Relaxed structures: LuGa3

In LuGa3, every Lu atom was replaced by Li or Y. Each began in the structure of LuGa3, and the atoms and the lattice relaxed within its symmetry.

LuGa3 (Pm-3m), relaxed in rev-vdW-DF2 (VASP):
{"group": "Pm-3m", "cell": {"a": 4.181}, "sites": [["Ga", "3c", 0, 0.5, 0.5], ["Lu", "1a", 0, 0, 0]]}

LiGa3 (Pm-3m), relaxed in PBEsol (GPAW):
{"group": "Pm-3m", "cell": {"a": 4.015}, "sites": [["Ga", "3c", 0, 0.5, 0.5], ["Li", "1a", 0, 0, 0]]}

LiGa3 (Pm-3m), relaxed in r2SCAN (GPAW):
{"group": "Pm-3m", "cell": {"a": 4.014}, "sites": [["Ga", "3c", 0, 0.5, 0.5], ["Li", "1a", 0, 0, 0]]}

YGa3 (Pm-3m), relaxed in rev-vdW-DF2 (VASP):
{"group": "Pm-3m", "cell": {"a": 4.251}, "sites": [["Ga", "3c", 0, 0.5, 0.5], ["Y", "1a", 0, 0, 0]]}

LiGa3 (Pm-3m), held on the lattice of LuGa3, relaxed in PBEsol (GPAW):
{"group": "Pm-3m", "cell": {"a": 4.144}, "sites": [["Ga", "3c", 0, 0.5, 0.5], ["Li", "1a", 0, 0, 0]]}

LiGa3 (Pm-3m), held on the lattice of LuGa3, relaxed in r2SCAN (GPAW):
{"group": "Pm-3m", "cell": {"a": 4.162}, "sites": [["Ga", "3c", 0, 0.5, 0.5], ["Li", "1a", 0, 0, 0]]}
